Relaxed structures: HfSnZr2O6S2

In HfSnZr2O6S2, one Zr atom in 4 was replaced by Ti, Cu or Nb. All runs used one cell of 24 atoms, in which the atoms and the lattice relaxed.

HfSnZr2O6S2 (Fmm2), relaxed in PBEsol:
{"group": "Fmm2", "cell": {"a": 7.256, "b": 7.523, "c": 12.708}, "sites": [["Hf", "4a", 0, 0, 0.1836], ["O", "8c", 0, 0.2312, 0.6553], ["O", "8c", 0, 0.2418, 0.9497], ["O", "8d", 0.2261, 0, 0.085], ["S", "8d", 0.2236, 0, 0.3383], ["Sn", "4a", 0, 0, 0.738], ["Zr", "8b", 0.25, 0.25, 0.0109]]}

Ti substituting for Zr in HfSnZr2O6S2 (Fmm2), 1 in 4, relaxed in PBEsol:
24
Lattice="-7.1179 -0.0437 0 -0.0243 -3.7443 -6.4412 -0.0243 -3.7443 6.4412" pbc="T T T"
Zr -3.583 -3.766 -6.27
Zr -0.024 -3.744 -6.335
O -1.872 -3.883 -4.513
O -5.295 -3.649 -4.513
S -3.78 -5.666 -2.132
S -6.96 -5.535 -2.075
S -0.206 -1.998 -2.075
S -3.386 -1.866 -2.132
O -5.227 -3.766 -0.515
O -1.939 -3.766 -0.515
Ti -3.583 -3.766 0.226
Zr -0.024 -3.744 0.201
O -0.215 -5.647 1.062
O -3.448 -5.536 1.072
O -3.718 -1.996 1.072
O -6.952 -1.885 1.062
O -5.56 -3.918 2.039
O -1.607 -3.615 2.039
Hf -1.837 -5.605 2.372
Hf -5.329 -1.928 2.372
Sn -5.383 -5.675 3.024
Sn -1.783 -1.857 3.024
O -5.346 -3.838 5.755
O -1.82 -3.694 5.755

Cu substituting for Zr in HfSnZr2O6S2 (Fmm2), 1 in 4, spin-polarized, relaxed in PBEsol:
24
Lattice="-6.8091 -0.0721 0 -0.0386 -3.8852 -7.0195 -0.0386 -3.8852 7.0195" pbc="T T T"
Zr -3.443 -3.921 -6.62
Zr -0.039 -3.885 -6.544
O -5.11 -3.938 -4.987
O -1.776 -3.904 -4.987
S -6.749 -4.997 -2.605
S -0.138 -2.845 -2.605
S -3.551 -5.829 -2.424
S -3.336 -2.013 -2.424
Cu -3.443 -3.921 -0.874
O -5.208 -3.92 -0.396
O -1.678 -3.923 -0.396
Zr -0.039 -3.885 0.589
O -3.52 -5.921 1.367
O -0.123 -5.869 1.354
O -6.764 -1.973 1.354
O -3.366 -1.922 1.367
O -5.447 -3.994 2.52
O -1.439 -3.848 2.52
Hf -1.915 -5.782 2.56
Hf -4.971 -2.06 2.56
Sn -5.118 -5.954 2.891
Sn -1.768 -1.889 2.891
O -5.19 -3.974 6.445
O -1.696 -3.868 6.445

Nb substituting for Zr in HfSnZr2O6S2 (Fmm2), 1 in 4, relaxed in PBEsol:
24
Lattice="-7.222 -0.0388 0 -0.0202 -3.765 -6.2749 -0.0202 -3.765 6.2749" pbc="T T T"
Zr -3.631 -3.784 -6.161
Zr -0.02 -3.765 -6.18
O -1.943 -3.886 -4.404
O -5.319 -3.683 -4.404
S -3.904 -5.686 -2.005
S -6.979 -5.574 -1.986
S -0.283 -1.995 -1.986
S -3.359 -1.882 -2.005
O -1.928 -3.906 -0.587
O -5.335 -3.663 -0.587
Nb -3.631 -3.784 0.168
Zr -0.02 -3.765 0.209
O -3.531 -5.565 1.047
O -3.732 -2.004 1.047
O -0.152 -5.671 1.085
O -7.111 -1.898 1.085
O -5.528 -3.903 1.913
O -1.734 -3.665 1.913
Hf -1.838 -5.673 2.337
Hf -5.424 -1.896 2.337
Sn -5.452 -5.683 2.995
Sn -1.81 -1.886 2.995
O -5.439 -3.978 5.586
O -1.823 -3.59 5.586
